Relaxed structures: KNa2Sb

Films of KNa2Sb with (110) faces were cut to different thicknesses. Each has the bulk's composition, and bare surfaces. The in-plane lattice was held at the bulk's, and all atoms relaxed.

KNa2Sb (Fm-3m), relaxed in MS0 (VASP):
{"group": "Fm-3m", "cell": {"a": 7.682}, "sites": [["K", "4a", 0, 0, 0], ["Na", "8c", 0.25, 0.25, 0.25], ["Sb", "4b", 0, 0, 0.5]]}

The (110) surface of KNa2Sb (Fm-3m), 5.4 Å film, relaxed in PBEsol (our DFT code):
8
Lattice="5.4345 0 0 0 7.6855 0 0 0 15.7174" pbc="T T F"
K 2.717 3.843 6.071
Na 0 1.565 6.664
Na 0 6.121 6.664
Sb 2.717 0 6.951
Sb 0 3.843 8.766
Na 2.717 2.278 9.054
Na 2.717 5.408 9.054
K 0 0 9.647

The (110) surface of KNa2Sb (Fm-3m), 5.4 Å film, relaxed in r2SCAN (our DFT code):
8
Lattice="5.4562 0 0 0 7.7163 0 0 0 15.7174" pbc="T T F"
K 2.728 3.858 6.02
Na 0 1.562 6.696
Na 0 6.154 6.696
Sb 2.728 0 6.93
Sb 0 3.858 8.788
Na 2.728 2.296 9.022
Na 2.728 5.42 9.022
K 0 0 9.698

The (110) surface of KNa2Sb (Fm-3m), 8.2 Å film, relaxed in PBEsol (our DFT code):
12
Lattice="5.4345 0 0 0 7.6855 0 0 0 18.4347" pbc="T T F"
Na 0 1.552 6.337
Na 0 6.133 6.337
K 2.717 3.843 6.511
Sb 2.717 0 6.594
K 0 0 9.217
Na 2.717 1.88 9.217
Sb 0 3.843 9.217
Na 2.717 5.805 9.217
Sb 2.717 0 11.841
K 2.717 3.843 11.924
Na 0 1.552 12.098
Na 0 6.133 12.098

The (110) surface of KNa2Sb (Fm-3m), 8.2 Å film, relaxed in r2SCAN (our DFT code):
12
Lattice="5.4562 0 0 0 7.7163 0 0 0 18.4347" pbc="T T F"
Na 0 1.551 6.345
Na 0 6.165 6.345
K 2.728 3.858 6.503
Sb 2.728 0 6.581
K 0 0 9.217
Na 2.728 1.891 9.217
Sb 0 3.858 9.217
Na 2.728 5.826 9.217
Sb 2.728 0 11.854
K 2.728 3.858 11.932
Na 0 1.551 12.09
Na 0 6.165 12.09

The (110) surface of KNa2Sb (Fm-3m), 10.9 Å film, relaxed in PBEsol (our DFT code):
16
Lattice="5.4345 0 0 0 7.6855 0 0 0 21.1521" pbc="T T F"
K 2.717 3.843 6.224
Na 0 1.575 6.533
Na 0 6.11 6.533
Sb 2.717 0 6.639
Sb 0 3.843 8.988
Na 2.717 1.949 9.067
Na 2.717 5.736 9.067
K 0 0 9.441
K 2.717 3.843 11.711
Na 0 1.894 12.085
Na 0 5.792 12.085
Sb 2.717 0 12.164
Sb 0 3.843 14.513
Na 2.717 2.268 14.619
Na 2.717 5.418 14.619
K 0 0 14.928

The (110) surface of KNa2Sb (Fm-3m), 10.9 Å film, relaxed in r2SCAN (our DFT code):
16
Lattice="5.4562 0 0 0 7.7163 0 0 0 21.1521" pbc="T T F"
K 2.728 3.858 6.164
Na 0 1.57 6.537
Na 0 6.146 6.537
Sb 2.728 0 6.613
Na 2.728 1.967 9.037
Sb 0 3.858 8.977
Na 2.728 5.749 9.037
K 0 0 9.459
K 2.728 3.858 11.693
Na 0 1.891 12.115
Na 0 5.825 12.115
Sb 2.728 0 12.175
Sb 0 3.858 14.539
Na 2.728 2.288 14.615
Na 2.728 5.429 14.615
K 0 0 14.988

The (110) surface of KNa2Sb (Fm-3m), 13.6 Å film, relaxed in PBEsol (our DFT code):
20
Lattice="5.4345 0 0 0 7.6855 0 0 0 23.8694" pbc="T T F"
K 2.717 3.843 6.376
Na 0 1.566 6.465
Na 0 6.119 6.465
Sb 2.717 0 6.646
Sb 0 3.843 9.084
Na 2.717 1.919 9.172
Na 2.717 5.766 9.172
K 0 0 9.331
Sb 2.717 0 11.935
Na 0 1.938 11.935
K 2.717 3.843 11.935
Na 0 5.748 11.935
K 0 0 14.538
Na 2.717 1.919 14.697
Na 2.717 5.766 14.697
Sb 0 3.843 14.785
Sb 2.717 0 17.224
Na 0 1.566 17.404
Na 0 6.119 17.404
K 2.717 3.843 17.493

The (110) surface of KNa2Sb (Fm-3m), 13.6 Å film, relaxed in r2SCAN (our DFT code):
20
Lattice="5.4562 0 0 0 7.7163 0 0 0 23.8694" pbc="T T F"
K 2.728 3.858 6.34
Na 0 1.565 6.469
Na 0 6.152 6.469
Sb 2.728 0 6.621
Sb 0 3.858 9.08
Na 2.728 1.93 9.156
Na 2.728 5.786 9.156
K 0 0 9.334
Sb 2.728 0 11.935
Na 0 1.948 11.935
K 2.728 3.858 11.935
Na 0 5.769 11.935
K 0 0 14.535
Na 2.728 1.93 14.714
Na 2.728 5.786 14.714
Sb 0 3.858 14.79
Sb 2.728 0 17.248
Na 0 1.565 17.401
Na 0 6.152 17.401
K 2.728 3.858 17.529
